Relaxed structures: InAlN2

Biaxial strain was applied to InAlN2 in the (0001) plane. Positive strain is tensile. Indices refer to the conventional cell of the ordered crystal (P3m1). The atoms and the rest of the lattice relaxed, so that the only stress is the imposed one.

InAlN2 (P3m1), -2% biaxial strain in the (0001) plane, relaxed in PBE (Quantum ESPRESSO):
{"group": "P3m1", "cell": {"a": 3.27, "c": 5.566}, "sites": [["Al", "1a", 0, 0, 0.5058], ["In", "1c", "2/3", "1/3", 0.0087], ["N", "1a", 0, 0, 0.8422], ["N", "1c", "2/3", "1/3", 0.4033]]}

InAlN2 (P3m1), -1% biaxial strain in the (0001) plane, relaxed in PBE (Quantum ESPRESSO):
{"group": "P3m1", "cell": {"a": 3.303, "c": 5.537}, "sites": [["Al", "1a", 0, 0, 0.5052], ["In", "1c", "2/3", "1/3", 0.0067], ["N", "1a", 0, 0, 0.8439], ["N", "1c", "2/3", "1/3", 0.4042]]}

InAlN2 (P3m1), +2% biaxial strain in the (0001) plane, relaxed in PBE (Quantum ESPRESSO):
{"group": "P3m1", "cell": {"a": 3.403, "c": 5.447}, "sites": [["Al", "1a", 0, 0, 0.5034], ["In", "1c", "2/3", "1/3", 0.0007], ["N", "1a", 0, 0, 0.8492], ["N", "1c", "2/3", "1/3", 0.4067]]}

InAlN2 (P3m1), +2% biaxial strain in the (0001) plane, other dimensions held, relaxed in PBE (Quantum ESPRESSO):
{"group": "P3m1", "cell": {"a": 3.403, "c": 5.507}, "sites": [["Al", "1a", 0, 0, 0.5044], ["In", "1c", "2/3", "1/3", 0.0016], ["N", "1a", 0, 0, 0.8481], ["N", "1c", "2/3", "1/3", 0.4059]]}
